Crystal record: MgGeTe2 (R-3m)

The starting structure is a calculated one from the Alexandria database (agm005708110).

VASP relaxed the cell in r2SCAN, with PBE PAW potentials (Mg, Ge_d, Te), a 500 eV cutoff, Gaussian smearing of 0.02 eV. That geometry also served for the hybrid HSE06 (VASP).

Computing times, on virtual CPUs of a shared Intel Xeon server
Method | k-points | One run
r2SCAN (VASP) | 8×8×8 | not given
GLLB-SC (GPAW) | 8×8×8 | 1.7 min on 2 CPUs
TASK (GPAW) | 8×8×8 | 4.1 min on 2 CPUs
Hartree-Fock (VASP) | 4×4×4 | not given
HSE06 (VASP) | 4×4×4 | not given
One run is the wall time to compute the 4-atom cell from scratch, at fixed geometry with those k-points, plus any analysis of its bands, orbitals and charges, which differs between methods.

Spin-orbit coupling is left out of the gap, though the crystal holds Te. A mobility here is the drift mobility that phonons alone allow, with no impurities, defects or alloy disorder; a Hall mobility can be 0.6 to 2 times that. It is from the Boltzmann equation at the r2SCAN geometry, with bands fitted to a separate HSE06 run and spin–orbit coupling added. The phonons and couplings are PBEsol's, as the program for them takes no meta-GGA. The phonons are adjusted to match the speeds of sound and zone-centre vibrations of r2SCAN (VASP), and PBEsol's permittivity is lowered by a rule tuned to measured ones. In tests with r2SCAN the mobility was 0.7 to 1.2 times the highest measured one for the purest crystals (Si, Ge, GaAs and InP). Across 33 crystals this ratio was typically 1.3, as it was with PBEsol, and between 0.8 and 5 in four cases out of five. A change of under about 10% can be numerical. For electrons, two kinds of valley lie so close in energy that HSE06's usual error could change the mobility greatly.

The crystal is trigonal (R-3m). Its primitive cell in POSCAR format:
MgGeTe2
1.0
-4.2423 0 0
2.1211 -3.6739 0
2.1211 1.2246 6.8748
Mg Ge Te
1 1 2
Direct
0 0 0
0 0.5 0.5
0.5019 0.2509 0.7528
0.4981 0.7491 0.2472

Property | Method and value
Band gap (eV) | r2SCAN gives 0.45, HSE06 gives 0.64
Formation energy (eV/atom) | r2SCAN gives −0.457
Volume per atom (Å³) | r2SCAN gives 26.79
Electron mobility at 300 K (mean over directions), in cm²/(V s) | r2SCAN gives 245

In r2SCAN the gap is indirect; the valence edge is mainly Te p and Ge s; the conduction edge is mainly Ge p and Mg s. Hartree-Fock typically makes a semiconductor's gap 5.9 eV too wide. Hartree-Fock in the program VASP disagrees on the band gap, giving 4.87 eV. TASK in the program GPAW disagrees on the band gap, giving 0.98 eV.

At 0 K, r2SCAN finds no imaginary vibration at the zone centre.